Relaxed structures: RhPdIn2

In RhPdIn2, one In atom in 16 was replaced by Cd or Sn. All runs used one cell of 32 atoms, in which the atoms and the lattice relaxed.

RhPdIn2 (P4/mmm), relaxed in r2SCAN:
{"group": "P4/mmm", "cell": {"a": 3.139, "c": 6.885}, "sites": [["In", "2h", 0.5, 0.5, 0.2438], ["Pd", "1b", 0, 0, 0.5], ["Rh", "1a", 0, 0, 0]]}

RhPdIn2 (P4/mmm), relaxed in PBEsol:
{"group": "P4/mmm", "cell": {"a": 3.119, "c": 6.858}, "sites": [["In", "2h", 0.5, 0.5, 0.2444], ["Pd", "1b", 0, 0, 0.5], ["Rh", "1a", 0, 0, 0]]}

Cd substituting for In in RhPdIn2 (P4/mmm), 1 in 16, relaxed in r2SCAN:
{"group": "I4mm", "cell": {"a": 8.832, "c": 13.89}, "sites": [["Cd", "2a", 0, 0, 0.1241], ["In", "2a", 0, 0, 0.3768], ["In", "2a", 0, 0, 0.6218], ["In", "2a", 0, 0, 0.8801], ["In", "4b", 0, 0.5, 0.1217], ["In", "4b", 0, 0.5, 0.3782], ["In", "8c", 0.2471, 0.2471, 0.1215], ["In", "8c", 0.2498, 0.2498, 0.3781], ["Pd", "8d", 0, 0.2488, 0.7493], ["Pd", "8d", 0, 0.2533, 0.2517], ["Rh", "8d", 0, 0.2491, 0.5006], ["Rh", "8d", 0, 0.2526, 0.9982]]}

Cd substituting for In in RhPdIn2 (P4/mmm), 1 in 16, relaxed in PBEsol:
{"group": "I4mm", "cell": {"a": 8.768, "c": 13.85}, "sites": [["Cd", "2a", 0, 0, 0.1242], ["In", "2a", 0, 0, 0.3766], ["In", "2a", 0, 0, 0.6221], ["In", "2a", 0, 0, 0.8796], ["In", "4b", 0, 0.5, 0.122], ["In", "4b", 0, 0.5, 0.378], ["In", "8c", 0.2469, 0.2469, 0.1218], ["In", "8c", 0.2498, 0.2498, 0.3778], ["Pd", "8d", 0, 0.2489, 0.7493], ["Pd", "8d", 0, 0.2531, 0.2516], ["Rh", "8d", 0, 0.2491, 0.5006], ["Rh", "8d", 0, 0.2523, 0.9983]]}

Cd substituting for In in RhPdIn2 (P4/mmm), 1 in 16, relaxed in HSE06:
{"group": "I4mm", "cell": {"a": 8.808, "c": 13.947}, "sites": [["Cd", "2a", 0, 0, 0.1238], ["In", "2a", 0, 0, 0.3773], ["In", "2a", 0, 0, 0.621], ["In", "2a", 0, 0, 0.881], ["In", "4b", 0, 0.5, 0.1211], ["In", "4b", 0, 0.5, 0.3787], ["In", "8c", 0.247, 0.247, 0.1209], ["In", "8c", 0.2498, 0.2498, 0.3787], ["Pd", "8d", 0, 0.2485, 0.7493], ["Pd", "8d", 0, 0.2538, 0.2518], ["Rh", "8d", 0, 0.2492, 0.5004], ["Rh", "8d", 0, 0.253, 0.9982]]}

Sn substituting for In in RhPdIn2 (P4/mmm), 1 in 16, relaxed in r2SCAN:
{"group": "I4mm", "cell": {"a": 8.924, "c": 13.649}, "sites": [["In", "2a", 0, 0, 0.3794], ["In", "2a", 0, 0, 0.6217], ["In", "2a", 0, 0, 0.8759], ["In", "4b", 0, 0.5, 0.122], ["In", "4b", 0, 0.5, 0.378], ["In", "8c", 0.2474, 0.2474, 0.6223], ["In", "8c", 0.2496, 0.2496, 0.878], ["Pd", "8d", 0, 0.2473, 0.2484], ["Pd", "8d", 0, 0.251, 0.7504], ["Rh", "8d", 0, 0.2468, 0.0023], ["Rh", "8d", 0, 0.251, 0.4992], ["Sn", "2a", 0, 0, 0.1207]]}

Sn substituting for In in RhPdIn2 (P4/mmm), 1 in 16, relaxed in PBEsol:
{"group": "I4mm", "cell": {"a": 8.868, "c": 13.594}, "sites": [["In", "2a", 0, 0, 0.379], ["In", "2a", 0, 0, 0.622], ["In", "2a", 0, 0, 0.8759], ["In", "4b", 0, 0.5, 0.1223], ["In", "4b", 0, 0.5, 0.3777], ["In", "8c", 0.2473, 0.2473, 0.6225], ["In", "8c", 0.2497, 0.2497, 0.8777], ["Pd", "8d", 0, 0.2474, 0.2484], ["Pd", "8d", 0, 0.2509, 0.7505], ["Rh", "8d", 0, 0.247, 0.0022], ["Rh", "8d", 0, 0.251, 0.4992], ["Sn", "2a", 0, 0, 0.1211]]}

Sn substituting for In in RhPdIn2 (P4/mmm), 1 in 16, relaxed in HSE06:
{"group": "I4mm", "cell": {"a": 8.901, "c": 13.688}, "sites": [["In", "2a", 0, 0, 0.3798], ["In", "2a", 0, 0, 0.6215], ["In", "2a", 0, 0, 0.8762], ["In", "4b", 0, 0.5, 0.1216], ["In", "4b", 0, 0.5, 0.3784], ["In", "8c", 0.2474, 0.2474, 0.622], ["In", "8c", 0.2498, 0.2498, 0.8784], ["Pd", "8d", 0, 0.2469, 0.2481], ["Pd", "8d", 0, 0.251, 0.7505], ["Rh", "8d", 0, 0.2464, 0.0022], ["Rh", "8d", 0, 0.251, 0.4994], ["Sn", "2a", 0, 0, 0.1202]]}
